Relaxed structures: CaTi4S8

In CaTi4S8, every S atom was replaced by O or Se. Each began in the structure of CaTi4S8, and the atoms and the lattice relaxed within its symmetry.

CaTi4O8 (R-3m), spin-polarized, relaxed in PBE (Quantum ESPRESSO):
{"group": "R-3m", "cell": {"a": 5.926, "c": 17.012}, "sites": [["Ca", "3b", 0, 0, 0.5], ["O", "6c", 0, 0, 0.2749], ["O", "18h", 0.0079, 0.5039, 0.2691], ["Ti", "3a", 0, 0, 0], ["Ti", "9e", 0, 0.5, 0]]}

CaTi4Se8 (R-3m), relaxed in PBE (Quantum ESPRESSO):
{"group": "R-3m", "cell": {"a": 7.181, "c": 21.308}, "sites": [["Ca", "3b", 0, 0, 0.5], ["Se", "6c", 0, 0, 0.2619], ["Se", "18h", 0.0051, 0.5026, 0.7393], ["Ti", "3a", 0, 0, 0], ["Ti", "9e", 0, 0.5, 0]]}

CaTi4Se8 (R-3m), held on the lattice of CaTi4S8, relaxed in PBE (Quantum ESPRESSO):
{"group": "R-3m", "cell": {"a": 6.861, "c": 20.401}, "sites": [["Ca", "3b", 0, 0, 0.5], ["Se", "6c", 0, 0, 0.2554], ["Se", "18h", 0.0109, 0.5054, 0.7439], ["Ti", "3a", 0, 0, 0], ["Ti", "9e", 0, 0.5, 0]]}
